PdTa2O6 (Cmmm)

PdTa2O6 was built from NiTa2O6 (P42/mnm) by replacing Ni by Pd, then rearranging the Pd and Ta atoms into a pattern of space group Cmmm.

How was it computed?
Structure relaxed by r2SCAN in the program VASP. Relaxed separately: PBEsol (VASP) and the machine-learned potential SevenNet-0.

Computing times, on virtual CPUs of a shared Intel Xeon server
Method | k-points | One run
r2SCAN (VASP) | 7×7×4 | not given
PBEsol (VASP) | 7×7×4 | not given
LAK (VASP) | 7×7×4 | not given
SevenNet-0 | n/a | under 1 s on 1 CPU
PBEsol+DMFT (w2dynamics) | 8×8×4 | 22 min on 8 CPUs
One run is the wall time to compute the 18-atom cell from scratch, at fixed geometry with those k-points, plus any analysis of its bands, orbitals and charges, which differs between methods. DMFT's k-points and times are for primitive cells, which can have fewer atoms, and one run covers its bands and all the iterations of its loop.

Optical values are for the mean permittivity over polarisations, from direct transitions, broadened by 0.1 eV or more, and lack excitons, local fields and phonons. They have a k-mesh of their own (10×10×6), which can leave them a few per cent off. Free electrons have Gaussian fillings of 0.2 eV here, and an assumed damping of 0.1 eV. In tests on transparent crystals, the index at 589 nm was typically 11% too high in PBEsol and 6% too high in r2SCAN. In tests on known metals, the reflectance of orange or red light was typically 5 points off, but up to 30 in coloured ones such as copper and gold. In tests on known crystals, the index and extinction at 193 nm were typically 0.1 off, and at times 0.6. The density of states is a broadened average over interpolated bands, and can be 20% or more from the value at the Fermi level itself.

Where are the atoms?
Orthorhombic, Cmmm (No. 65), with a = 6.727 Å, b = 6.835 Å, c = 9.359 Å
O 8n (0, 0.185, 0.172), 8o (0.293, 0, 0.351), 4j (0, 0.201, 1/2), 4g (0.285, 0, 0)
Pd 4l (0, 1/2, 0.164)
Ta 4k (0, 0, 0.327), 2c (0, 1/2, 1/2), 2a (0, 0, 0)

What is known of its stability?
At 0 K, SevenNet-0 finds it unstable, with imaginary vibration at the zone centre (down to 106i cm⁻¹). In r2SCAN another ordering, of space group P42/mnm, lies 44 meV/atom lower.

What does the calculation predict?
Property | r2SCAN | PBEsol | SevenNet-0
Formation energy (eV/atom) | −2.367 | −2.208 | −2.181
Volume per atom (Å³) | 11.95 | 11.79 | 12.43
Reflectance at 589 nm (%) | 14.1 | 18.9 | n/a
Refractive index at 589 nm | 2.07 | 2.35 | n/a
Extinction coefficient at 193 nm | 1.19 | 1.24 | n/a
Density of states within 0.4 eV of E_F (states/eV per atom) | 0.40 | 0.40 | n/a

It has no band gap in r2SCAN, and the states at the Fermi level are mainly Pd d and O p. The hybrid HSE06 in the program VASP has no result, as it failed a test of convergence. Dynamical mean-field theory (PBEsol+DMFT in w2dynamics; U = 5.2 eV and J = 0.7 eV on Pd d; a static U of 8 eV on O p) describes the paramagnet at 600 K. Such results depend on U and J, and a gap is typically 0.6 eV off. The paramagnet is an insulator, whose states are 51% Pd d just below the gap and 40% just above. It has a gap of about 1.1 eV and unscreened d moments of up to 1.6 μB.